Magnetic moments of Li3Mn2FeO6 (C2/m)

The starting structure is Materials Project mp-777446.

Method
VASP relaxed the atoms and the lattice in PBE+U, with PBE PAW potentials (Li_sv, O, Mn_pv, Fe_pv), a 520 eV cutoff, Gaussian smearing of 0.05 eV, U = 3.9 eV on Mn d, U = 5.3 eV on Fe d and 8×4×2 k-points along the computed cell's own vectors. r2SCAN was run once at that geometry, with no U, from the same starting spins. The spins are collinear and spin–orbit coupling is left out, so no moment has an orbital part. An atom's moment is the part within a sphere round it, so the atoms' moments needn't add up to the cell's. In a test, such moments on V to Ni lay typically 0.2 to 0.4 μB from measured ordered moments. In a test, a search of spin orders like the one below ended with antiparallel spins for three in four known antiferromagnets, and with parallel ones for seven in eight ferromagnets.

Computing times, on virtual CPUs of a shared server
Method | k-points | Work | Runs | Total CPU time
PBE+U (VASP) | 8×4×2 | 1 cell of 24 atoms, relaxed | 8 | 6.5 h
r2SCAN (VASP) | 8×4×2 | 1 cell of 24 atoms, fixed geometry | 1 | 69 min
A total includes any relaxation, mostly from another method's geometry, and further runs for band edges, spin states, other properties or references, whose cells and meshes can differ.

A machine-learned potential finds that the relaxed structure, once disturbed, distorts and gains about 16 meV per atom or more. The PBE+U formation energy is against the pure elements, each relaxed by the same method but with no U on Mn or Fe. It includes the fitted corrections of Wang et al. (2021) that the Materials Project uses: −0.687 eV for each O, −1.668 eV for each Mn and −2.256 eV for each Fe. In a test on known compounds, such values lay typically 0.05 eV per atom from measured enthalpies, and over 0.18 in one case of ten. It doesn't show whether the crystal is stable against other compounds.

Structure
The crystal is monoclinic (C2/m). Its 24-atom cell in JSON:
{"lattice_angstrom": [[0.0, 3.0557, 0.0], [-1.5109, 0.0, 5.8722], [11.0996, 0.0, 5.8979]], "species": ["Li", "Li", "Li", "Li", "Li", "Li", "O", "O", "O", "O", "O", "O", "O", "O", "O", "O", "O", "O", "Mn", "Mn", "Mn", "Mn", "Fe", "Fe"], "fractional": [[0.0, 0.0, 0.0], [0.0, 0.3313, 0.3297], [0.5, 0.1687, 0.1703], [0.5, 0.5, 0.5], [0.5, 0.8313, 0.8297], [0.0, 0.6687, 0.6703], [0.5, 0.0741, 0.338], [0.0, 0.9044, 0.1742], [0.0, 0.4259, 0.162], [0.5, 0.7314, 0.0097], [0.0, 0.7686, 0.4903], [0.5, 0.5956, 0.3258], [0.0, 0.5741, 0.838], [0.5, 0.4044, 0.6742], [0.5, 0.9259, 0.662], [0.0, 0.2314, 0.5097], [0.5, 0.2686, 0.9903], [0.0, 0.0956, 0.8258], [0.0, 0.8378, 0.3312], [0.5, 0.6622, 0.1688], [0.5, 0.3378, 0.8312], [0.0, 0.1622, 0.6688], [0.0, 0.5, 0.0], [0.5, 0.0, 0.5]]}

Spin moments in μB, in the same order of atoms:
PBE+U: 0.00 0.00 0.00 0.00 0.00 0.00 −0.07 −0.06 0.07 0.19 −0.19 0.06 0.07 0.06 −0.07 −0.19 0.19 −0.06 3.84 −3.84 −3.84 3.84 4.25 −4.25
r2SCAN: 0.00 0.00 0.00 0.00 0.00 0.00 −0.08 −0.06 0.08 0.21 −0.21 0.06 0.08 0.06 −0.08 −0.21 0.21 −0.06 3.68 −3.68 −3.68 3.68 4.05 −4.05

Results
Net spin moment of the 24-atom cell: PBE+U gives 0.00 μB, r2SCAN gives 0.00 μB
Formation energy: PBE+U gives −2.079 eV/atom
Volume: PBE+U gives 9.43 Å³ per atom

In PBE+U the state given has antiparallel spins that cancel, and a gap at the computed k-points. Its spins started with sizes of 5 μB on Mn and 5 μB on Fe. The cell was doubled to hold this order. The crystal was first relaxed from a start with parallel spins, and two other patterns of signs were then tried at that geometry. The lower lay 56 meV per atom of Fe or Mn below the first state, so it was relaxed in its turn and is the one given. The first had parallel spins, with a net moment of 26.00 μB for this cell. An order that wasn't tried may lie lower. The relaxation kept the symmetry of the atoms and their starting spins. Any distortions of under 0.02 Å were then averaged out.